Relaxed structures: Zr2WMoS8

In Zr2WMoS8, one Zr atom in 8 (site 2 of 2) was replaced by Nb, Hf or Ta. All runs used one cell of 48 atoms, in which the atoms and the lattice relaxed.

Nb substituting for Zr (site 2 of 2) in Zr2WMoS8 (Pm), 1 in 8, relaxed in r2SCAN+D3(BJ):
48
Lattice="5.8659 6.6507 -0.0188 5.8659 -6.6507 -0.0188 -3.8689 0 -12.0882" pbc="T T T"
W 2.081 -3.379 -12.103
Zr 4.901 -1.704 -12.11
Zr -0.965 -1.622 -12.091
W -3.785 0.053 -12.084
W 1.963 0.056 -12.101
Nb -0.974 1.663 -12.088
Zr 4.827 1.663 -12.113
W 1.963 3.269 -12.101
S 1.091 -4.988 -10.577
S 1.154 -1.713 -10.595
S 1.028 1.663 -10.569
S 1.154 5.039 -10.595
S 3.906 -3.389 -10.531
S 3.83 -0.021 -10.536
S -1.96 0.064 -10.512
S 3.83 3.346 -10.536
S 5.806 -3.323 -7.662
S 5.803 -0.002 -7.664
S 5.803 3.327 -7.664
S 3.062 -4.988 -7.573
S 3.059 -1.669 -7.574
S -0.06 -0.002 -7.643
S 3.059 1.663 -7.579
S 3.059 4.994 -7.574
Mo 3.954 -3.324 -6.054
Zr 6.82 -1.662 -6.064
Mo 3.95 -0.002 -6.061
Zr 0.955 1.663 -6.05
Zr 6.817 1.663 -6.069
Mo 3.95 3.328 -6.061
Zr 0.954 -1.663 -6.045
Mo -1.912 -0.001 -6.035
S 3.064 -4.988 -4.533
S 5.814 -3.327 -4.473
S 3.067 -1.663 -4.531
S -0.052 0.001 -4.455
S 5.807 0.001 -4.475
S 3.066 1.663 -4.539
S 5.807 3.324 -4.475
S 3.067 4.988 -4.531
S 7.769 -3.391 -1.604
S 7.69 -0.021 -1.603
S 1.903 0.066 -1.585
S 7.69 3.346 -1.603
S 4.953 -4.988 -1.535
S 5.015 -1.712 -1.513
S 4.883 1.663 -1.536
S 5.015 5.037 -1.513

Nb substituting for Zr (site 2 of 2) in Zr2WMoS8 (Pm), 1 in 8, relaxed in rVV10:
48
Lattice="5.9354 6.7384 -0.0195 5.9354 -6.7384 -0.0195 -3.9134 0 -12.1175" pbc="T T T"
W 2.102 -3.413 -12.132
Zr 4.956 -1.724 -12.141
Zr -0.979 -1.645 -12.121
W -3.834 0.044 -12.113
W 1.99 0.039 -12.131
Nb -0.983 1.685 -12.116
Zr 4.896 1.685 -12.144
W 1.99 3.331 -12.131
S 1.106 -5.054 -10.584
S 1.157 -1.733 -10.598
S 1.047 1.685 -10.579
S 1.157 5.102 -10.598
S 3.958 -3.432 -10.54
S 3.884 -0.019 -10.546
S -1.978 0.063 -10.52
S 3.884 3.388 -10.546
S 5.88 -3.367 -7.698
S -0.056 -0.002 -7.679
S 5.877 -0.001 -7.7
S 5.877 3.37 -7.7
S 3.092 -5.054 -7.611
S 3.091 -1.691 -7.612
S 3.091 1.685 -7.617
S 3.091 5.06 -7.612
Mo 3.998 -3.369 -6.069
Zr 0.969 -1.686 -6.06
Zr 6.904 -1.684 -6.08
Mo 3.995 -0.001 -6.077
Zr 0.97 1.685 -6.066
Zr 6.901 1.685 -6.083
Mo 3.995 3.371 -6.077
Mo -1.937 0 -6.049
S 3.096 -5.054 -4.524
S 5.888 -3.371 -4.47
S 3.099 -1.685 -4.524
S -0.047 0.001 -4.451
S 5.881 0.001 -4.471
S 3.097 1.685 -4.531
S 5.881 3.369 -4.471
S 3.099 5.054 -4.524
S 5.013 -5.054 -1.556
S 7.864 -3.433 -1.627
S 7.789 -0.019 -1.625
S 1.929 0.064 -1.607
S 4.946 1.685 -1.554
S 7.789 3.388 -1.625
S 5.062 -1.732 -1.54
S 5.062 5.101 -1.54

Hf substituting for Zr (site 2 of 2) in Zr2WMoS8 (Pm), 1 in 8, relaxed in r2SCAN+D3(BJ):
48
Lattice="5.8917 6.6528 -0.022 5.8917 -6.6528 -0.022 -3.8801 0 -12.1132" pbc="T T T"
W 2.076 -3.339 -12.129
Zr -1.017 -1.662 -12.118
Zr 4.875 -1.665 -12.14
W -3.816 0.013 -12.107
W 2.069 -0.003 -12.129
Hf -1.021 1.663 -12.118
Zr 4.868 1.663 -12.139
W 2.069 3.329 -12.129
S 1.123 -4.99 -10.615
S 1.132 -1.672 -10.618
S 1.109 1.663 -10.622
S 1.132 4.998 -10.618
S 3.906 -3.342 -10.538
S -1.986 0.015 -10.516
S 3.883 -0.002 -10.533
S 3.883 3.329 -10.533
S 5.827 -3.326 -7.676
S -0.065 0 -7.654
S 5.825 0 -7.677
S 5.825 3.327 -7.677
S 3.073 -4.99 -7.589
S 3.073 -1.664 -7.589
S 3.073 1.663 -7.59
S 3.073 4.99 -7.589
Mo 3.97 -3.326 -6.073
Zr 0.961 -1.663 -6.063
Zr 6.852 -1.663 -6.085
Mo -1.922 0 -6.051
Mo 3.969 0 -6.073
Zr 0.961 1.663 -6.061
Zr 6.852 1.663 -6.086
Mo 3.969 3.326 -6.073
S 3.081 -4.99 -4.551
S 3.081 -1.664 -4.551
S 3.081 1.663 -4.551
S 3.081 4.99 -4.551
S 5.834 -3.326 -4.495
S -0.058 -0.001 -4.473
S 5.834 0.001 -4.496
S 5.834 3.326 -4.496
S 7.776 -3.342 -1.632
S 1.884 0.015 -1.61
S 7.753 -0.002 -1.636
S 7.753 3.328 -1.636
S 4.996 -4.99 -1.522
S 5.005 -1.672 -1.519
S 4.981 1.663 -1.514
S 5.005 4.999 -1.519

Hf substituting for Zr (site 2 of 2) in Zr2WMoS8 (Pm), 1 in 8, relaxed in rVV10:
48
Lattice="5.9684 6.7436 -0.026 5.9684 -6.7436 -0.026 -3.9222 0 -12.1073" pbc="T T T"
W 2.08 -3.38 -12.127
Zr -0.989 -1.685 -12.113
Zr 4.979 -1.686 -12.139
W -3.889 0.008 -12.101
W 2.074 -0.005 -12.127
Hf -0.99 1.686 -12.114
Zr 4.974 1.686 -12.14
W 2.074 3.377 -12.127
S 1.153 -5.058 -10.58
S 1.158 -1.692 -10.582
S 1.141 1.686 -10.586
S 1.158 5.064 -10.582
S 3.964 -3.386 -10.531
S -2.004 0.014 -10.505
S 3.946 -0.002 -10.527
S 3.946 3.374 -10.527
S 5.909 -3.371 -7.7
S -0.059 0 -7.674
S 5.909 0 -7.699
S 5.909 3.371 -7.699
S 3.107 -5.058 -7.611
S 3.108 -1.686 -7.611
S 3.108 1.686 -7.611
S 3.108 5.058 -7.611
Mo 4.022 -3.372 -6.075
Zr 0.976 -1.686 -6.061
Zr 6.945 -1.686 -6.087
Mo 4.022 0 -6.075
Zr 0.976 1.686 -6.062
Zr 6.944 1.686 -6.086
Mo 4.022 3.372 -6.075
Mo -1.946 0 -6.049
S 3.118 -5.058 -4.529
S 5.918 -3.372 -4.479
S 3.117 -1.686 -4.53
S -0.05 0 -4.453
S 5.917 0 -4.478
S 3.117 1.686 -4.53
S 5.917 3.372 -4.478
S 3.117 5.058 -4.53
S 5.065 -5.058 -1.556
S 7.876 -3.386 -1.643
S 5.07 -1.693 -1.555
S 1.908 0.014 -1.617
S 7.858 -0.002 -1.648
S 5.053 1.686 -1.551
S 7.858 3.374 -1.648
S 5.07 5.065 -1.555

Ta substituting for Zr (site 2 of 2) in Zr2WMoS8 (Pm), 1 in 8, relaxed in r2SCAN+D3(BJ):
48
Lattice="5.8645 6.6479 -0.0181 5.8645 -6.6479 -0.0181 -3.8695 0 -12.0981" pbc="T T T"
W 2.076 -3.38 -12.112
Zr 4.9 -1.695 -12.119
Zr -0.965 -1.629 -12.101
W 1.962 0.045 -12.11
W -3.789 0.056 -12.094
Ta -0.98 1.662 -12.097
Zr 4.828 1.662 -12.122
W 1.962 3.279 -12.11
S 1.089 -4.986 -10.584
S 1.151 -1.718 -10.602
S 1.02 1.662 -10.583
S 1.151 5.041 -10.602
S 3.915 -3.394 -10.542
S 3.825 -0.02 -10.544
S -1.949 0.07 -10.524
S 3.825 3.344 -10.544
S 5.803 -3.322 -7.667
S 5.8 -0.001 -7.669
S 5.8 3.325 -7.669
S 3.059 -4.986 -7.577
S 3.057 -1.668 -7.579
S -0.061 -0.002 -7.649
S 3.056 1.662 -7.584
S 3.057 4.992 -7.579
Mo 3.952 -3.323 -6.058
Zr 6.816 -1.661 -6.068
Mo 3.948 -0.002 -6.066
Zr 0.952 1.662 -6.055
Zr 6.813 1.662 -6.072
Mo 3.948 3.326 -6.066
Zr 0.951 -1.663 -6.05
Mo -1.912 -0.001 -6.04
S 3.062 -4.986 -4.537
S 5.811 -3.325 -4.477
S 3.064 -1.662 -4.536
S -0.053 0.001 -4.459
S 5.803 0.001 -4.478
S 3.063 1.662 -4.544
S 5.803 3.323 -4.478
S 3.064 4.986 -4.536
S 7.779 -3.396 -1.6
S 7.686 -0.021 -1.602
S 1.915 0.072 -1.582
S 7.686 3.345 -1.602
S 4.953 -4.986 -1.536
S 5.013 -1.716 -1.515
S 4.876 1.662 -1.53
S 5.013 5.04 -1.515

Ta substituting for Zr (site 2 of 2) in Zr2WMoS8 (Pm), 1 in 8, relaxed in rVV10:
48
Lattice="5.9344 6.7358 -0.0186 5.9344 -6.7358 -0.0186 -3.9146 0 -12.1282" pbc="T T T"
Zr 4.957 -1.714 -12.151
Zr 4.9 1.684 -12.153
W 2.094 -3.416 -12.143
Zr -0.978 -1.654 -12.132
W -3.84 0.048 -12.124
W 1.989 0.027 -12.141
Ta -0.987 1.684 -12.127
W 1.989 3.341 -12.141
S 1.104 -5.052 -10.592
S 3.966 -3.436 -10.553
S 1.155 -1.737 -10.606
S 3.879 -0.018 -10.555
S 1.038 1.684 -10.594
S 3.879 3.386 -10.555
S 1.155 5.105 -10.606
S -1.968 0.068 -10.534
S 5.877 -3.365 -7.703
S -0.058 -0.002 -7.684
S 5.874 -0.001 -7.703
S 5.874 3.368 -7.703
S 3.089 -5.052 -7.615
S 3.089 -1.689 -7.617
S 3.089 1.684 -7.622
S 3.089 5.057 -7.617
Mo 3.995 -3.368 -6.073
Zr 0.967 -1.685 -6.065
Zr 6.901 -1.683 -6.083
Mo -1.939 0 -6.054
Mo 3.992 -0.001 -6.08
Zr 0.968 1.684 -6.071
Zr 6.898 1.684 -6.085
Mo 3.992 3.369 -6.08
S 3.094 -5.052 -4.527
S 5.885 -3.37 -4.474
S 3.096 -1.684 -4.527
S -0.049 0.002 -4.455
S 5.877 0 -4.473
S 3.094 1.684 -4.535
S 5.877 3.368 -4.473
S 3.096 5.052 -4.527
S 5.013 -5.052 -1.559
S 7.874 -3.438 -1.623
S 7.786 -0.018 -1.625
S 1.94 0.07 -1.605
S 7.786 3.386 -1.625
S 5.061 -1.735 -1.543
S 4.94 1.684 -1.55
S 5.061 5.103 -1.543
